Relaxed structures: CeNi2As2

Films of CeNi2As2 with (100) faces were cut to different thicknesses. Each has the bulk's composition, and bare surfaces. Indices refer to the conventional cell of the ordered crystal (I4/mmm). The in-plane lattice was held at the bulk's, and all atoms relaxed.

CeNi2As2 (I4/mmm), spin-polarized, relaxed in PBEsol (GPAW):
{"group": "I4/mmm", "cell": {"a": 4.007, "c": 10.01}, "sites": [["As", "4e", 0, 0, 0.3696], ["Ce", "2a", 0, 0, 0], ["Ni", "4d", 0, 0.5, 0.25]]}

The (100) surface of CeNi2As2 (I4/mmm), 4.0 Å film, spin-polarized, relaxed in PBEsol (GPAW):
10
Lattice="10.0089 0 0 0 4.0072 0 0 0 15.0025" pbc="T T F"
As 2.063 2.004 5.923
As 7.946 2.004 5.923
Ni 2.773 0 6.781
Ni 7.236 0 6.781
Ce 0 0 7.158
Ce 5.004 2.004 7.845
Ni 2.231 2.004 8.222
Ni 7.778 2.004 8.222
As 2.942 0 9.08
As 7.067 0 9.08

The (100) surface of CeNi2As2 (I4/mmm), 8.0 Å film, spin-polarized, relaxed in PBEsol (GPAW):
20
Lattice="10.0089 0 0 0 4.0072 0 0 0 19.0076" pbc="T T F"
As 1.756 2.004 6.198
As 8.253 2.004 6.198
Ce 5.004 2.004 6.655
Ni 2.715 0 6.753
Ni 7.294 0 6.753
Ce 0 0 8.063
Ni 2.63 2.004 8.397
Ni 7.378 2.004 8.397
As 3.764 0 8.774
As 6.245 0 8.774
As 1.24 2.004 10.233
As 8.769 2.004 10.233
Ni 2.374 0 10.611
Ni 7.635 0 10.611
Ce 5.004 2.004 10.945
Ni 2.289 2.004 12.254
Ni 7.719 2.004 12.254
Ce 0 0 12.352
As 3.248 0 12.81
As 6.761 0 12.81
